Crystal record: In2AlGaTe3Se (Cm)

In2AlGaTe3Se was modelled from InAlSe2 (Cm) by replacing 50% of the Al by Ga in an ordered pattern, then replacing 75% of the Se by Te in an ordered pattern.

How was it computed?
Our DFT code relaxed the cell in HSE06, with our DFT code's soft PAW datasets, plane waves to 420 eV, Gaussian smearing of 0.02 eV. A copy was also relaxed with r2SCAN (our DFT code) and the machine-learned potential PET-MAD-S 1.6.

Computing times, on virtual CPUs of a shared AMD EPYC server
Method | k-points | One run
HSE06 (our DFT code) | 5×5×5 | 5.2 min on 4 CPUs
HSE06 (VASP) | 3×3×3 | not given
r2SCAN (our DFT code) | 5×5×5 | 3.1 min on 1 CPU
MS0 (VASP) | 5×5×5 | not given
r2SCANh (our DFT code) | 3×3×3 | 2.2 min on 2 CPUs
PET-MAD-S 1.6 | n/a | under 1 s on 1 CPU
One run is the wall time to compute the 8-atom cell from scratch, at fixed geometry with those k-points, plus any analysis of its bands, orbitals and charges, which differs between methods. Semilocal runs correct the energies, forces and stresses of HSE06 (VASP) for a coarse k-mesh, and a single run's time leaves them out.

Spin-orbit coupling is left out of the properties listed below, though the crystal holds Te.

Where are the atoms?
The crystal is monoclinic (Cm). Its primitive cell in extended XYZ format, in Å:
8
Lattice="1.65 6.3415 2.8704 1.65 -6.3415 2.8704 3.5229 0 -5.8368" pbc="T T T"
Ga 3.902 0 1.458
Al 3.808 0 -1.769
Te 2.941 0 3.873
Te 3.309 2.011 -0.148
Te 3.309 -2.011 -0.148
Se 3.057 0 -4.026
In 5.15 3.78 -2.861
In 5.15 -3.78 -2.861

What does the calculation predict?
Band gap (eV): HSE06 gives 0.83, r2SCAN gives 0.58
Formation energy (eV/atom): HSE06 gives −0.472, r2SCAN gives −0.469, PET-MAD-S 1.6 gives −0.479
Volume per atom (Å³): HSE06 gives 31.30, r2SCAN gives 31.17, PET-MAD-S 1.6 gives 31.25
Harmonic-mean electron mass (m_e): r2SCAN gives 0.313

In HSE06 the gap is direct. Local-orbital LDA in the program CP2K disagrees on the band gap, giving 0.00 eV. PBEsol in our DFT code disagrees on the band gap, giving 0.00 eV.

What is known of its stability?
At 0 K, PBEsol in our DFT code finds no imaginary vibration at the zone centre, though PET-MAD-S 1.6 finds almost no stiffness against one strain.